Relaxed structures: ZnAl3

In ZnAl3, one Zn atom in 9 was replaced by Ga, Cd or In. All runs used one cell of 36 atoms, in which the atoms and the lattice relaxed.

ZnAl3 (C2/m), relaxed in r2SCAN:
{"group": "C2/m", "cell": {"a": 4.883, "b": 2.815, "c": 9.211, "beta": 99.75}, "sites": [["Al", "2d", 0, 0.5, 0.5], ["Al", "4i", 0.2487, 0.5, 0.2457], ["Zn", "2a", 0, 0, 0]]}

ZnAl3 (C2/m), relaxed in r2SCAN+D3(BJ):
{"group": "C2/m", "cell": {"a": 4.855, "b": 2.796, "c": 9.15, "beta": 99.8}, "sites": [["Al", "2d", 0, 0.5, 0.5], ["Al", "4i", 0.2486, 0.5, 0.2457], ["Zn", "2a", 0, 0, 0]]}

ZnAl3 (C2/m), relaxed in HSE06:
{"group": "C2/m", "cell": {"a": 4.923, "b": 2.831, "c": 9.354, "beta": 99.64}, "sites": [["Al", "2d", 0, 0.5, 0.5], ["Al", "4i", 0.2491, 0.5, 0.2476], ["Zn", "2a", 0, 0, 0]]}

Ga substituting for Zn in ZnAl3 (C2/m), 1 in 9, relaxed in r2SCAN:
{"group": "C2/m", "cell": {"a": 14.657, "b": 8.444, "c": 9.691, "beta": 110.0}, "sites": [["Al", "2c", 0, 0, 0.5], ["Al", "4h", 0, 0.3335, 0.5], ["Al", "4i", 0.001, 0.5, 0.7538], ["Al", "4i", 0.1665, 0.5, 0.4992], ["Al", "4i", 0.1668, 0, 0.2477], ["Al", "4i", 0.1675, 0, 0.7545], ["Al", "8j", 0.0008, 0.1676, 0.7524], ["Al", "8j", 0.1656, 0.333, 0.2455], ["Al", "8j", 0.1669, 0.1666, 0.5008], ["Al", "8j", 0.1675, 0.3337, 0.7537], ["Ga", "2a", 0, 0, 0], ["Zn", "4g", 0, 0.3362, 0], ["Zn", "4i", 0.1667, 0.5, 0.9998], ["Zn", "8j", 0.1681, 0.168, 0.9999]]}

Ga substituting for Zn in ZnAl3 (C2/m), 1 in 9, relaxed in PBEsol:
{"group": "C2/m", "cell": {"a": 14.709, "b": 8.464, "c": 9.718, "beta": 110.12}, "sites": [["Al", "2c", 0, 0, 0.5], ["Al", "4h", 0, 0.3336, 0.5], ["Al", "4i", 0.0013, 0.5, 0.7551], ["Al", "4i", 0.1664, 0.5, 0.499], ["Al", "4i", 0.1668, 0, 0.2466], ["Al", "4i", 0.1678, 0, 0.7559], ["Al", "8j", 0.0011, 0.1677, 0.7534], ["Al", "8j", 0.1653, 0.3329, 0.2441], ["Al", "8j", 0.1669, 0.1666, 0.5009], ["Al", "8j", 0.1677, 0.3337, 0.7548], ["Ga", "2a", 0, 0, 0], ["Zn", "4g", 0, 0.3363, 0], ["Zn", "4i", 0.1667, 0.5, 0.9998], ["Zn", "8j", 0.1681, 0.1681, 0.9998]]}

Ga substituting for Zn in ZnAl3 (C2/m), 1 in 9, relaxed in HSE06:
{"group": "C2/m", "cell": {"a": 14.785, "b": 8.504, "c": 9.82, "beta": 109.97}, "sites": [["Al", "2c", 0, 0, 0.5], ["Al", "4h", 0, 0.3335, 0.5], ["Al", "4i", 0.0005, 0.5, 0.7518], ["Al", "4i", 0.1665, 0.5, 0.4992], ["Al", "4i", 0.167, 0, 0.7526], ["Al", "4i", 0.1671, 0, 0.2494], ["Al", "8j", 0.0003, 0.1675, 0.7505], ["Al", "8j", 0.166, 0.3329, 0.2475], ["Al", "8j", 0.1669, 0.1665, 0.5009], ["Al", "8j", 0.1671, 0.3337, 0.7517], ["Ga", "2a", 0, 0, 0], ["Zn", "4g", 0, 0.3358, 0], ["Zn", "4i", 0.1666, 0.5, 0.9997], ["Zn", "8j", 0.1678, 0.1679, 0.9998]]}

Cd substituting for Zn in ZnAl3 (C2/m), 1 in 9, relaxed in r2SCAN:
{"group": "C2/m", "cell": {"a": 14.675, "b": 8.469, "c": 9.752, "beta": 110.04}, "sites": [["Al", "2c", 0, 0, 0.5], ["Al", "4h", 0, 0.3349, 0.5], ["Al", "4i", 0.0014, 0.5, 0.7544], ["Al", "4i", 0.1656, 0.5, 0.4973], ["Al", "4i", 0.1677, 0, 0.754], ["Al", "4i", 0.1691, 0, 0.2532], ["Al", "8j", 0.0006, 0.1697, 0.748], ["Al", "8j", 0.1654, 0.333, 0.2455], ["Al", "8j", 0.1673, 0.1671, 0.5016], ["Al", "8j", 0.1675, 0.334, 0.753], ["Cd", "2a", 0, 0, 0], ["Zn", "4g", 0, 0.3391, 0], ["Zn", "4i", 0.1669, 0.5, 0.0002], ["Zn", "8j", 0.1695, 0.1696, 0.9996]]}

Cd substituting for Zn in ZnAl3 (C2/m), 1 in 9, relaxed in PBEsol:
{"group": "C2/m", "cell": {"a": 14.734, "b": 8.481, "c": 9.765, "beta": 110.08}, "sites": [["Al", "2c", 0, 0, 0.5], ["Al", "4h", 0, 0.3349, 0.5], ["Al", "4i", 0.0016, 0.5, 0.756], ["Al", "4i", 0.1656, 0.5, 0.4973], ["Al", "4i", 0.1678, 0, 0.7554], ["Al", "4i", 0.1691, 0, 0.2517], ["Al", "8j", 0.0007, 0.1697, 0.7495], ["Al", "8j", 0.1653, 0.333, 0.244], ["Al", "8j", 0.1672, 0.1671, 0.5015], ["Al", "8j", 0.1676, 0.3339, 0.7546], ["Cd", "2a", 0, 0, 0], ["Zn", "4g", 0, 0.3388, 0], ["Zn", "4i", 0.1669, 0.5, 0.0002], ["Zn", "8j", 0.1694, 0.1694, 0.9997]]}

Cd substituting for Zn in ZnAl3 (C2/m), 1 in 9, relaxed in HSE06:
{"group": "C2/m", "cell": {"a": 14.79, "b": 8.541, "c": 9.877, "beta": 110.0}, "sites": [["Al", "2c", 0, 0, 0.5], ["Al", "4h", 0, 0.3349, 0.5], ["Al", "4i", 0.0009, 0.5, 0.7526], ["Al", "4i", 0.1657, 0.5, 0.4976], ["Al", "4i", 0.1672, 0, 0.7517], ["Al", "4i", 0.1693, 0, 0.2547], ["Al", "8j", 0.0002, 0.1695, 0.7465], ["Al", "8j", 0.1659, 0.3331, 0.2477], ["Al", "8j", 0.1671, 0.334, 0.7512], ["Al", "8j", 0.1672, 0.1671, 0.5013], ["Cd", "2a", 0, 0, 0], ["Zn", "4g", 0, 0.3386, 0], ["Zn", "4i", 0.167, 0.5, 0.0004], ["Zn", "8j", 0.1692, 0.1694, 0.9997]]}

In substituting for Zn in ZnAl3 (C2/m), 1 in 9, relaxed in r2SCAN:
{"group": "C2/m", "cell": {"a": 14.712, "b": 8.468, "c": 9.771, "beta": 110.01}, "sites": [["Al", "2c", 0, 0, 0.5], ["Al", "4h", 0, 0.3353, 0.5], ["Al", "4i", 0.0014, 0.5, 0.754], ["Al", "4i", 0.1653, 0.5, 0.4963], ["Al", "4i", 0.1675, 0, 0.7543], ["Al", "4i", 0.1705, 0, 0.2559], ["Al", "8j", 0.0003, 0.1706, 0.7455], ["Al", "8j", 0.1654, 0.3326, 0.2452], ["Al", "8j", 0.1673, 0.3342, 0.7526], ["Al", "8j", 0.1675, 0.1671, 0.5027], ["In", "2a", 0, 0, 0], ["Zn", "4g", 0, 0.3415, 0], ["Zn", "4i", 0.1669, 0.5, 0.9998], ["Zn", "8j", 0.1706, 0.1707, 0.9994]]}

In substituting for Zn in ZnAl3 (C2/m), 1 in 9, relaxed in PBEsol:
{"group": "C2/m", "cell": {"a": 14.767, "b": 8.488, "c": 9.793, "beta": 110.18}, "sites": [["Al", "2c", 0, 0, 0.5], ["Al", "4h", 0, 0.3354, 0.5], ["Al", "4i", 0.0017, 0.5, 0.7555], ["Al", "4i", 0.1651, 0.5, 0.4958], ["Al", "4i", 0.1677, 0, 0.7557], ["Al", "4i", 0.1706, 0, 0.2552], ["Al", "8j", 0.0004, 0.1707, 0.7465], ["Al", "8j", 0.1651, 0.3325, 0.2437], ["Al", "8j", 0.1675, 0.3343, 0.7538], ["Al", "8j", 0.1676, 0.1671, 0.5029], ["In", "2a", 0, 0, 0], ["Zn", "4g", 0, 0.3414, 0], ["Zn", "4i", 0.1669, 0.5, 0.9999], ["Zn", "8j", 0.1706, 0.1705, 0.9994]]}

In substituting for Zn in ZnAl3 (C2/m), 1 in 9, relaxed in r2SCAN+D3(BJ):
{"group": "C2/m", "cell": {"a": 14.614, "b": 8.417, "c": 9.703, "beta": 109.97}, "sites": [["Al", "2c", 0, 0, 0.5], ["Al", "4h", 0, 0.3352, 0.5], ["Al", "4i", 0.0014, 0.5, 0.7541], ["Al", "4i", 0.1653, 0.5, 0.4964], ["Al", "4i", 0.1675, 0, 0.7543], ["Al", "4i", 0.1705, 0, 0.2558], ["Al", "8j", 0.0002, 0.1706, 0.7457], ["Al", "8j", 0.1653, 0.3327, 0.2452], ["Al", "8j", 0.1673, 0.3342, 0.7526], ["Al", "8j", 0.1675, 0.1671, 0.5026], ["In", "2a", 0, 0, 0], ["Zn", "4g", 0, 0.3411, 0], ["Zn", "4i", 0.1668, 0.5, 0.9999], ["Zn", "8j", 0.1706, 0.1705, 0.9996]]}

In substituting for Zn in ZnAl3 (C2/m), 1 in 9, relaxed in HSE06:
{"group": "C2/m", "cell": {"a": 14.843, "b": 8.528, "c": 9.899, "beta": 110.0}, "sites": [["Al", "2c", 0, 0, 0.5], ["Al", "4h", 0, 0.3352, 0.5], ["Al", "4i", 0.0009, 0.5, 0.7522], ["Al", "4i", 0.1653, 0.5, 0.4965], ["Al", "4i", 0.1669, 0, 0.7519], ["Al", "4i", 0.1707, 0, 0.2574], ["Al", "8j", 0.0003, 0.1702, 0.2561], ["Al", "8j", 0.1659, 0.3326, 0.2474], ["Al", "8j", 0.1668, 0.3342, 0.7508], ["Al", "8j", 0.1675, 0.1671, 0.5026], ["In", "2a", 0, 0, 0], ["Zn", "4g", 0, 0.3408, 0], ["Zn", "4i", 0.1669, 0.5, 0.0001], ["Zn", "8j", 0.1702, 0.1703, 0.9993]]}
